Relaxed structures: Ca4MgSe5

In Ca4MgSe5, every Ca atom was replaced by Sr, Ba or Pb. Each began in the structure of Ca4MgSe5, and the atoms and the lattice relaxed within its symmetry.

Sr4MgSe5 (R-3m), relaxed in PBEsol:
{"group": "R-3m", "cell": {"a": 4.28, "c": 52.365}, "sites": [["Mg", "3a", 0, 0, 0], ["Se", "3b", 0, 0, 0.5], ["Se", "6c", 0, 0, 0.097], ["Se", "6c", 0, 0, 0.3062], ["Sr", "6c", 0, 0, 0.2015], ["Sr", "6c", 0, 0, 0.3955]]}

Ba4MgSe5 (R-3m), relaxed in PBEsol:
{"group": "R-3m", "cell": {"a": 4.485, "c": 54.741}, "sites": [["Ba", "6c", 0, 0, 0.2022], ["Ba", "6c", 0, 0, 0.3933], ["Mg", "3a", 0, 0, 0], ["Se", "3b", 0, 0, 0.5], ["Se", "6c", 0, 0, 0.0955], ["Se", "6c", 0, 0, 0.3086]]}

Sr4MgSe5 (R-3m), held on the lattice of Ca4MgSe5, relaxed in r2SCAN:
{"group": "R-3m", "cell": {"a": 4.131, "c": 50.64}, "sites": [["Mg", "3a", 0, 0, 0], ["Se", "3b", 0, 0, 0.5], ["Se", "6c", 0, 0, 0.0968], ["Se", "6c", 0, 0, 0.3065], ["Sr", "6c", 0, 0, 0.2016], ["Sr", "6c", 0, 0, 0.3952]]}

Sr4MgSe5 (R-3m), held on the lattice of Ca4MgSe5, relaxed in PBEsol:
{"group": "R-3m", "cell": {"a": 4.092, "c": 50.103}, "sites": [["Mg", "3a", 0, 0, 0], ["Se", "3b", 0, 0, 0.5], ["Se", "6c", 0, 0, 0.0968], ["Se", "6c", 0, 0, 0.3065], ["Sr", "6c", 0, 0, 0.2016], ["Sr", "6c", 0, 0, 0.3952]]}
